Trigonal FeSi2C6P6 from first principles

FeSi2C6P6 was derived from FePb2C6N6 (P-3) by replacing N by P, then replacing Pb by Si.

We optimised the atoms and lattice with plane-wave rVV10 in our DFT code, keeping the symmetry. We then ran the hybrid HSE06 (VASP) and the hybrid r2SCAN0 (VASP) on the result. For comparison we relaxed it with r2SCAN+rVV10 (our DFT code).

Computing times, on virtual CPUs of a shared AMD EPYC server
Method | k-points | One run
rVV10 (our DFT code) | 4×4×4 | 24 s on 1 CPU
r2SCAN+rVV10 (our DFT code) | 4×4×4 | 16 s on 1 CPU
r2SCAN0 (VASP) | 2×2×2 | not given
HSE06 (VASP) | 2×2×2 | not given
One run is the wall time to compute the 15-atom cell from scratch, at fixed geometry with those k-points, plus any analysis of its bands, orbitals and charges, which differs between methods.

The r2SCAN0 k-mesh misses a band edge, which was reached by a step of 0.15 eV along the rVV10 bands. The properties listed below are for a state with no moment on Fe. The formation energy's elemental references include diamond-cubic C and orthorhombic P. r2SCAN0 is a global hybrid on r2SCAN. r2SCAN0 typically makes a semiconductor's gap 0.7 eV too wide. The geometry comes from the rVV10 functional, which tends to make lattice constants too large, by up to about 3%.

Property | Method and value
Band gap (eV) | rVV10 gives 0.40, HSE06 gives 0.76, r2SCAN+rVV10 gives 0.00, r2SCAN0 gives 1.42
Formation energy (eV/atom) | rVV10 gives 1.033, r2SCAN+rVV10 gives 1.175
Volume per atom (Å³) | rVV10 gives 18.58, r2SCAN+rVV10 gives 17.77
Bulk modulus (GPa) | rVV10 gives 32, r2SCAN+rVV10 gives 36
Harmonic-mean electron mass (m_e) | rVV10 gives 0.449
Shear modulus (GPa) | rVV10 gives 17, r2SCAN+rVV10 gives 19
Debye temperature from elasticity (K) | rVV10 gives 347, r2SCAN+rVV10 gives 365

In rVV10 the gap is indirect; the conduction edge is mainly C p and Si p.

At 0 K, rVV10 finds no imaginary vibration at the zone centre. In rVV10 it is unstable against its elements.

Trigonal, P-31m (No. 162), with a = 6.992 Å, c = 6.581 Å
C 6k (0, 0.7816, 0.165)
P 6k (0, 0.5715, 0.269)
Fe 1a (0, 0, 0)
Si 2d (1/3, 2/3, 1/2)

Fe has 6 C at 1.87 Å; Si has 6 P at 2.58 Å.